Computed properties of BaAu3Ga2 (P6/mmm)

This crystal was derived from BaPd3Ga2 (P6/mmm) by replacing Pd by Au.

Method
PBEsol: plane-wave DFT, gave the structure
HSE06: hybrid DFT, relaxed for itself

Computing times, on virtual CPUs of a shared AMD EPYC server
Method | k-points | One run
PBEsol | 7×7×9 | 24 s on 1 CPU
r2SCAN | 7×7×9 | 37 s on 1 CPU
HSE06 | 6×6×7 | 76 s on 4 CPUs
One run is the wall time to compute the 6-atom cell from scratch, at fixed geometry with those k-points, plus any analysis of its bands, orbitals and charges, which differs between methods.

The plasma energy is the unscreened one, from the bands' slopes on the Fermi surface, which was sampled on a fine grid of its own, and not on the k-mesh. It is not the plasmon's energy, which is shifted by transitions between bands. Among metals that have been measured, Drude fits to optical data mostly come within 10% of such values for simple and noble metals. They are up to about 40% lower for transition metals and their compounds, and lower still for strongly correlated ones. The mean over directions is a root mean square, and can be far from the value in any one direction: here the values in the basal plane and along c differ by a factor of up to 1.8. Spin-orbit coupling can matter with Au: in tests on metals with 5d elements, it lowered the plasma energy by 5% typically and 17% at most. The resistivity is only the part that phonons cause in a perfect, ordered crystal, by the Boltzmann equation with harmonic phonons and no thermal expansion. In tests, half of 74 compounds measured 1.1 to 2 times r2SCAN's value, or 1.2 to 2.1 times PBEsol's, in part from their defects. A quarter measured more, carbides often several times as much, and a few about a third less than was computed. Spin-orbit coupling is left out, and can matter with Au: in tests with Ta, W, Re, Ir and Pt, leaving it out put the resistivity 4 to 36% low. With a mean free path under about 3 nm a real metal's resistivity begins to saturate. That is left out, and may be why PBEsol puts titanium's and vanadium's about 25% high. The mean over directions is the inverse of the mean conductivity, and is near a polycrystal's value. HSE06 tends to make a metal's bands too wide and its moments too large, so a GGA is often nearer to measurement.

Structure
The crystal is hexagonal (P6/mmm). Its primitive cell in extended XYZ format, in Å:
6
Lattice="6.1137 0 0 -3.0569 5.2947 0 0 0 3.919" pbc="T T T"
Ga 0 3.53 0
Ga 3.057 1.765 0
Au 3.057 0 1.959
Au 1.528 2.647 1.959
Au -1.528 2.647 1.959
Ba 0 0 0

Stability
At 0 K, PBEsol finds no imaginary vibration in a supercell of 72 atoms, though r2SCAN in a DFT program finds an imaginary vibration in a supercell of 324 atoms, which may only come from too few k-points.

Properties
Property | Method and value
Formation energy (eV/atom) | PBEsol gives −0.491, HSE06 gives −0.481
Volume per atom (Å³) | PBEsol gives 21.14, HSE06 gives 21.83
Resistivity from phonons at 300 K (mean over directions), in μΩ cm | PBEsol gives 43.0
Drude plasma energy (mean over directions), in eV | PBEsol gives 5.77

It has no band gap in PBEsol. It has none in HSE06 either.